Relaxed structures: Si3C2Sn

Films of Si3C2Sn with (11-20) faces were cut to different thicknesses. Each has the bulk's composition, and bare surfaces. Indices refer to the conventional cell of the ordered crystal (P3m1). The in-plane lattice was held at the bulk's, and all atoms relaxed.

Si3C2Sn (P3m1), relaxed in PBE:
{"group": "P3m1", "cell": {"a": 3.512, "c": 9.012}, "sites": [["C", "1c", "2/3", "1/3", 0.0326], ["C", "1c", "2/3", "1/3", 0.8582], ["Si", "1a", 0, 0, 0.4178], ["Si", "1b", "1/3", "2/3", 0.5258], ["Si", "1b", "1/3", "2/3", 0.7871], ["Sn", "1a", 0, 0, 0.1285]]}

The (11-20) surface of Si3C2Sn (P3m1), 3.5 Å film, relaxed in PBE:
12
Lattice="9.0124 0 0 0 6.0827 0 0 0 14.7559" pbc="T T F"
Si 4.2 2.788 5.9
Sn 7.485 5.829 6.399
Si 2.252 2.788 7.098
C 1.214 1.267 7.378
Si 5.262 1.267 7.378
C 8.876 1.267 7.378
C 1.214 4.309 7.378
Si 5.262 4.309 7.378
C 8.876 4.309 7.378
Si 2.252 5.829 7.658
Sn 7.485 2.788 8.357
Si 4.2 5.829 8.856

The (11-20) surface of Si3C2Sn (P3m1), 5.3 Å film, relaxed in PBE:
18
Lattice="9.0124 0 0 0 6.0827 0 0 0 16.5117" pbc="T T F"
Si 4.257 2.803 5.959
Sn 7.95 4.994 6.186
C 8.831 1.001 6.733
C 1.112 1.256 6.866
Si 5.275 4.719 6.893
Si 2.161 2.872 7.059
Si 1.893 0.035 8.256
Si 4.229 0.201 8.256
Sn 7.65 2.226 8.256
Si 5.018 2.458 8.256
C 1.178 4.247 8.256
C 8.731 4.205 8.256
Si 2.161 2.872 9.453
C 1.112 1.256 9.646
Si 5.275 4.719 9.619
C 8.831 1.001 9.779
Sn 7.95 4.994 10.325
Si 4.257 2.803 10.553

The (11-20) surface of Si3C2Sn (P3m1), 7.0 Å film, relaxed in PBE:
24
Lattice="9.0124 0 0 0 6.0827 0 0 0 18.2676" pbc="T T F"
Si 5.422 5.267 5.798
Sn 8.206 4.768 6.303
Si 4.154 3.541 6.687
C 8.994 0.788 6.766
Si 1.726 3.196 6.771
C 1.23 1.231 6.971
Si 4.303 5.738 8.021
Si 5.067 1.911 8.145
Sn 7.702 1.967 8.188
Si 1.917 6.079 8.311
C 8.682 3.985 8.388
C 1.178 4.108 8.422
C 1.178 1.067 9.846
C 8.682 0.944 9.879
Si 1.917 3.037 9.956
Si 5.067 4.952 10.123
Sn 7.702 5.008 10.08
Si 4.303 2.697 10.246
C 1.23 4.272 11.297
Si 1.726 0.155 11.497
C 8.994 3.829 11.501
Si 4.154 0.5 11.58
Sn 8.206 1.727 11.965
Si 5.422 2.225 12.47
